Relaxed structures: FeGe2

In FeGe2, a fraction x of the Ge atoms was replaced by Si. Every composition used one cell of 12 atoms with 8 of these sites, and the atoms and the lattice relaxed.

FeGe2 (P42/mnm), relaxed in optPBE-vdW (VASP):
{"group": "P4_2/mnm", "cell": {"a": 5.877, "c": 2.97}, "sites": [["Fe", "2a", 0, 0, 0], ["Ge", "4f", 0.2197, 0.7803, 0.5]]}

FeGe2 (P42/mnm), relaxed in SCAN (VASP):
{"group": "P4_2/mnm", "cell": {"a": 5.76, "c": 2.916}, "sites": [["Fe", "2a", 0, 0, 0], ["Ge", "4f", 0.2196, 0.7804, 0.5]]}

FeGe2 (P42/mnm), relaxed in TPSSh (VASP):
{"group": "P4_2/mnm", "cell": {"a": 5.748, "c": 2.877}, "sites": [["Fe", "2a", 0, 0, 0], ["Ge", "4f", 0.2205, 0.7795, 0.5]]}

FeGe2 (P42/mnm), relaxed in HSE06 (our DFT code):
{"group": "P4_2/mnm", "cell": {"a": 5.776, "c": 2.9}, "sites": [["Fe", "2a", 0, 0, 0], ["Ge", "4f", 0.2195, 0.7805, 0.5]]}

Fe4Si3Ge5 (C2), relaxed in optPBE-vdW (VASP):
{"group": "C2", "cell": {"a": 10.034, "b": 8.231, "c": 5.84, "beta": 125.55}, "sites": [["Fe", "2a", 0, 0.5058, 0], ["Fe", "2b", 0, 0.4989, 0.5], ["Fe", "4c", 0.0069, 0.9968, 0.7604], ["Ge", "2a", 0, 0.2214, 0], ["Ge", "2b", 0, 0.2186, 0.5], ["Ge", "2b", 0, 0.7782, 0.5], ["Ge", "4c", 0.2229, 0.5003, 0.4729], ["Si", "2a", 0, 0.7819, 0], ["Si", "4c", 0.2164, 0.5004, 0.9659]]}

Fe4Si3Ge5 (C2), relaxed in HSE06 (our DFT code):
{"group": "C2", "cell": {"a": 9.838, "b": 8.088, "c": 5.697, "beta": 125.37}, "sites": [["Fe", "2a", 0, 0.5052, 0], ["Fe", "2b", 0, 0.4991, 0.5], ["Fe", "4c", 0.0062, 0.9969, 0.7595], ["Ge", "2a", 0, 0.2211, 0], ["Ge", "2b", 0, 0.2185, 0.5], ["Ge", "2b", 0, 0.7783, 0.5], ["Ge", "4c", 0.2227, 0.5004, 0.4729], ["Si", "2a", 0, 0.7822, 0], ["Si", "4c", 0.2161, 0.5005, 0.9657]]}

Fe4Si5Ge3 (C2), relaxed in PBEsol (our DFT code):
{"group": "C2", "cell": {"a": 9.818, "b": 7.97, "c": 5.649, "beta": 125.1}, "sites": [["Fe", "2a", 0, 0.4946, 0], ["Fe", "2b", 0, 0.5012, 0.5], ["Fe", "4c", 0.0064, 0.003, 0.2593], ["Ge", "2a", 0, 0.7778, 0], ["Ge", "4c", 0.224, 0.4997, 0.9741], ["Si", "2a", 0, 0.2191, 0], ["Si", "2b", 0, 0.2218, 0.5], ["Si", "2b", 0, 0.7814, 0.5], ["Si", "4c", 0.2176, 0.4994, 0.4673]]}

Fe4Si5Ge3 (C2), relaxed in optPBE-vdW (VASP):
{"group": "C2", "cell": {"a": 9.985, "b": 8.084, "c": 5.771, "beta": 125.27}, "sites": [["Fe", "2a", 0, 0.4942, 0], ["Fe", "2b", 0, 0.5011, 0.5], ["Fe", "4c", 0.0067, 0.0032, 0.2598], ["Ge", "2a", 0, 0.7784, 0], ["Ge", "4c", 0.2233, 0.4997, 0.9733], ["Si", "2a", 0, 0.2184, 0], ["Si", "2b", 0, 0.2211, 0.5], ["Si", "2b", 0, 0.7822, 0.5], ["Si", "4c", 0.2168, 0.4995, 0.4665]]}

Fe4Si5Ge3 (C2), relaxed in SCAN (VASP):
{"group": "C2", "cell": {"a": 9.809, "b": 7.953, "c": 5.665, "beta": 125.24}, "sites": [["Fe", "2a", 0, 0.4952, 0], ["Fe", "2b", 0, 0.5008, 0.5], ["Fe", "4c", 0.0055, 0.0028, 0.2582], ["Ge", "2a", 0, 0.7785, 0], ["Ge", "4c", 0.223, 0.4998, 0.9731], ["Si", "2a", 0, 0.2187, 0], ["Si", "2b", 0, 0.2209, 0.5], ["Si", "2b", 0, 0.7819, 0.5], ["Si", "4c", 0.2174, 0.4994, 0.4671]]}

Fe4Si5Ge3 (C2), relaxed in TPSSh (VASP):
{"group": "C2", "cell": {"a": 9.776, "b": 7.944, "c": 5.611, "beta": 125.0}, "sites": [["Fe", "2a", 0, 0.4947, 0], ["Fe", "2b", 0, 0.5012, 0.5], ["Fe", "4c", 0.0064, 0.003, 0.2593], ["Ge", "2a", 0, 0.7777, 0], ["Ge", "4c", 0.2242, 0.4996, 0.9742], ["Si", "2a", 0, 0.2191, 0], ["Si", "2b", 0, 0.2219, 0.5], ["Si", "2b", 0, 0.7816, 0.5], ["Si", "4c", 0.2175, 0.4993, 0.4671]]}

Fe4Si5Ge3 (C2), relaxed in HSE06 (our DFT code):
{"group": "C2", "cell": {"a": 9.787, "b": 7.944, "c": 5.627, "beta": 125.08}, "sites": [["Fe", "2a", 0, 0.4947, 0], ["Fe", "2b", 0, 0.5009, 0.5], ["Fe", "4c", 0.006, 0.0031, 0.259], ["Ge", "2a", 0, 0.7785, 0], ["Ge", "4c", 0.2232, 0.4996, 0.9733], ["Si", "2a", 0, 0.2183, 0], ["Si", "2b", 0, 0.2209, 0.5], ["Si", "2b", 0, 0.7826, 0.5], ["Si", "4c", 0.2166, 0.4993, 0.4663]]}

Fe4Si7Ge (Imm2), relaxed in PBEsol (our DFT code):
{"group": "Imm2", "cell": {"a": 5.582, "b": 7.894, "c": 7.957}, "sites": [["Fe", "2a", 0, 0, 0.7488], ["Fe", "2b", 0, 0.5, 0.2553], ["Fe", "4c", 0.2473, 0, 0.2471], ["Ge", "2b", 0, 0.5, 0.9727], ["Si", "2a", 0, 0, 0.0277], ["Si", "2a", 0, 0, 0.469], ["Si", "2b", 0, 0.5, 0.5304], ["Si", "8e", 0.2498, 0.2794, 0.2505]]}

Fe4Si7Ge (Imm2), relaxed in optPBE-vdW (VASP):
{"group": "Imm2", "cell": {"a": 5.7, "b": 8.002, "c": 8.07}, "sites": [["Fe", "2a", 0, 0, 0.7511], ["Fe", "2b", 0, 0.5, 0.2444], ["Fe", "4c", 0.2471, 0, 0.2532], ["Ge", "2b", 0, 0.5, 0.528], ["Si", "2a", 0, 0, 0.0318], ["Si", "2a", 0, 0, 0.4715], ["Si", "2b", 0, 0.5, 0.9688], ["Si", "8e", 0.2498, 0.2802, 0.2495]]}

Fe4Si7Ge (Imm2), relaxed in HSE06 (our DFT code):
{"group": "Imm2", "cell": {"a": 5.556, "b": 7.863, "c": 7.928}, "sites": [["Fe", "2a", 0, 0, 0.7448], ["Fe", "2b", 0, 0.5, 0.251], ["Fe", "4c", 0.2472, 0.5, 0.7531], ["Ge", "2a", 0, 0, 0.028], ["Si", "2a", 0, 0, 0.4688], ["Si", "2b", 0, 0.5, 0.5322], ["Si", "2b", 0, 0.5, 0.9713], ["Si", "8e", 0.2497, 0.2197, 0.7494]]}

FeSi2 (P42/mnm), relaxed in r2SCAN (our DFT code):
{"group": "P4_2/mnm", "cell": {"a": 5.587, "c": 2.788}, "sites": [["Fe", "2a", 0, 0, 0], ["Si", "4f", 0.2201, 0.7799, 0.5]]}

FeSi2 (P42/mnm), relaxed in PBEsol (our DFT code):
{"group": "P4_2/mnm", "cell": {"a": 5.576, "c": 2.773}, "sites": [["Fe", "2a", 0, 0, 0], ["Si", "4f", 0.2208, 0.7792, 0.5]]}

FeSi2 (P42/mnm), relaxed in optPBE-vdW (VASP):
{"group": "P4_2/mnm", "cell": {"a": 5.653, "c": 2.831}, "sites": [["Fe", "2a", 0, 0, 0], ["Si", "4f", 0.2201, 0.7799, 0.5]]}

FeSi2 (P42/mnm), relaxed in SCAN (VASP):
{"group": "P4_2/mnm", "cell": {"a": 5.572, "c": 2.776}, "sites": [["Fe", "2a", 0, 0, 0], ["Si", "4f", 0.2202, 0.7798, 0.5]]}

FeSi2 (P42/mnm), relaxed in TPSSh (VASP):
{"group": "P4_2/mnm", "cell": {"a": 5.567, "c": 2.76}, "sites": [["Fe", "2a", 0, 0, 0], ["Si", "4f", 0.2207, 0.7793, 0.5]]}

FeSi2 (P42/mnm), relaxed in HSE06 (our DFT code):
{"group": "P4_2/mnm", "cell": {"a": 5.553, "c": 2.76}, "sites": [["Fe", "2a", 0, 0, 0], ["Si", "4f", 0.2199, 0.7801, 0.5]]}
